Relaxed structures: TiIrZnGa

Films of TiIrZnGa with (110) faces were cut to different thicknesses. Each has the bulk's composition, and bare surfaces. The in-plane lattice was held at the bulk's, and all atoms relaxed.

TiIrZnGa (F-43m), relaxed in r2SCAN:
{"group": "F-43m", "cell": {"a": 6.123}, "sites": [["Ga", "4b", 0, 0, 0.5], ["Ir", "4c", 0.25, 0.25, 0.25], ["Ti", "4a", 0, 0, 0], ["Zn", "4d", 0.25, 0.25, 0.75]]}

The (110) surface of TiIrZnGa (F-43m), 6.5 Å film, relaxed in r2SCAN:
12
Lattice="6.1232 0 0 0 4.3298 0 0 0 17.3116" pbc="T T F"
Zn 1.342 0 6.035
Ga 6.042 2.165 6.311
Ti 3.042 2.165 6.612
Ir 4.695 0 6.717
Ti 0.124 0 8.656
Ga 3.039 0 8.656
Ir 1.621 2.165 8.656
Zn 4.775 2.165 8.656
Ir 4.695 0 10.594
Ti 3.042 2.165 10.7
Ga 6.042 2.165 11.001
Zn 1.342 0 11.277

The (110) surface of TiIrZnGa (F-43m), 6.5 Å film, relaxed in PBEsol:
12
Lattice="6.0974 0 0 0 4.3115 0 0 0 17.3116" pbc="T T F"
Zn 1.362 0 6.09
Ga 6.023 2.156 6.31
Ti 3.045 2.156 6.648
Ir 4.655 0 6.726
Ti 0.112 0 8.656
Ga 3.003 0 8.656
Ir 1.567 2.156 8.656
Zn 4.781 2.156 8.656
Ir 4.655 0 10.586
Ti 3.045 2.156 10.663
Ga 6.023 2.156 11.002
Zn 1.362 0 11.221

The (110) surface of TiIrZnGa (F-43m), 8.6 Å film, relaxed in r2SCAN:
16
Lattice="6.1232 0 0 0 4.3298 0 0 0 19.4674" pbc="T T F"
Zn 1.307 0 5.867
Ga 6.087 2.165 6.382
Ti 2.96 2.165 6.583
Ir 4.658 0 6.671
Ti 0.133 0 8.543
Ga 3.055 0 8.584
Ir 1.64 2.165 8.749
Zn 4.654 2.165 8.701
Ir 4.701 0 10.718
Zn 1.592 0 10.766
Ti 3.194 2.165 10.924
Ga 6.117 2.165 10.884
Ir 1.596 2.165 12.797
Ti 6.022 0 12.884
Ga 3.025 0 13.085
Zn 4.368 2.165 13.601

The (110) surface of TiIrZnGa (F-43m), 8.6 Å film, relaxed in PBEsol:
16
Lattice="6.0974 0 0 0 4.3115 0 0 0 19.4674" pbc="T T F"
Zn 1.334 0 5.981
Ga 6.06 2.156 6.396
Ti 2.987 2.156 6.612
Ir 4.617 0 6.7
Ti 0.117 0 8.581
Ga 3.011 0 8.596
Zn 4.646 2.156 8.685
Ir 1.617 2.156 8.754
Ir 4.666 0 10.713
Zn 1.597 0 10.782
Ti 3.166 2.156 10.886
Ga 6.06 2.156 10.871
Ir 1.569 2.156 12.768
Ti 6.036 0 12.856
Ga 3.011 0 13.071
Zn 4.383 2.156 13.486

The (110) surface of TiIrZnGa (F-43m), 10.8 Å film, relaxed in r2SCAN:
20
Lattice="6.1232 0 0 0 4.3298 0 0 0 21.6232" pbc="T T F"
Zn 1.343 0 5.994
Ga 6.042 2.165 6.371
Ti 3.011 2.165 6.542
Ir 4.656 0 6.693
Ti 0.082 0 8.602
Ga 3.043 0 8.615
Ir 1.61 2.165 8.665
Zn 4.648 2.165 8.675
Zn 1.554 0 10.812
Ir 4.618 0 10.812
Ga 0.033 2.165 10.812
Ti 3.096 2.165 10.812
Zn 4.648 2.165 12.948
Ti 0.082 0 13.021
Ga 3.043 0 13.009
Ir 1.61 2.165 12.958
Ir 4.656 0 14.931
Ti 3.011 2.165 15.081
Ga 6.042 2.165 15.253
Zn 1.343 0 15.63

The (110) surface of TiIrZnGa (F-43m), 10.8 Å film, relaxed in PBEsol:
20
Lattice="6.0974 0 0 0 4.3115 0 0 0 21.6232" pbc="T T F"
Zn 1.371 0 6.07
Ga 6.021 2.156 6.387
Ti 3.013 2.156 6.566
Ir 4.622 0 6.706
Ti 0.074 0 8.61
Ga 3.022 0 8.627
Ir 1.59 2.156 8.676
Zn 4.632 2.156 8.68
Zn 1.543 0 10.812
Ir 4.585 0 10.812
Ga 0.026 2.156 10.812
Ti 3.081 2.156 10.812
Ir 1.59 2.156 12.947
Zn 4.632 2.156 12.943
Ti 0.074 0 13.013
Ga 3.022 0 12.996
Ir 4.622 0 14.917
Ti 3.013 2.156 15.057
Ga 6.021 2.156 15.236
Zn 1.371 0 15.553

The (110) surface of TiIrZnGa (F-43m), 12.9 Å film, relaxed in r2SCAN:
24
Lattice="6.1232 0 0 0 4.3298 0 0 0 23.779" pbc="T T F"
Zn 1.311 0 5.916
Ga 6.054 2.165 6.379
Ti 2.978 2.165 6.549
Ir 4.634 0 6.674
Ti 0.092 0 8.564
Ga 3.027 0 8.579
Ir 1.61 2.165 8.707
Zn 4.645 2.165 8.691
Zn 1.56 0 10.762
Ir 4.628 0 10.756
Ti 3.101 2.165 10.832
Ga 0.037 2.165 10.852
Ti 0.039 0 12.947
Ga 3.099 0 12.927
Ir 1.567 2.165 13.023
Zn 4.621 2.165 13.017
Zn 1.584 0 15.088
Ir 4.672 0 15.072
Ti 3.153 2.165 15.215
Ga 6.089 2.165 15.2
Ir 1.572 2.165 17.105
Ti 6.04 0 17.23
Ga 2.992 0 17.4
Zn 4.373 2.165 17.863

The (110) surface of TiIrZnGa (F-43m), 12.9 Å film, relaxed in PBEsol:
24
Lattice="6.0974 0 0 0 4.3115 0 0 0 23.779" pbc="T T F"
Zn 1.347 0 6.015
Ga 6.028 2.156 6.399
Ti 3.001 2.156 6.586
Ir 4.595 0 6.692
Ti 0.082 0 8.585
Ga 3.003 0 8.605
Ir 1.587 2.156 8.722
Zn 4.64 2.156 8.707
Zn 1.54 0 10.776
Ir 4.606 0 10.763
Ti 3.079 2.156 10.828
Ga 0.027 2.156 10.865
Ga 3.076 0 12.914
Ti 0.03 0 12.951
Ir 1.557 2.156 13.016
Zn 4.589 2.156 13.003
Zn 1.591 0 15.072
Ir 4.636 0 15.057
Ti 3.131 2.156 15.194
Ga 6.052 2.156 15.174
Ir 1.547 2.156 17.087
Ti 6.05 0 17.193
Ga 2.979 0 17.38
Zn 4.396 2.156 17.764
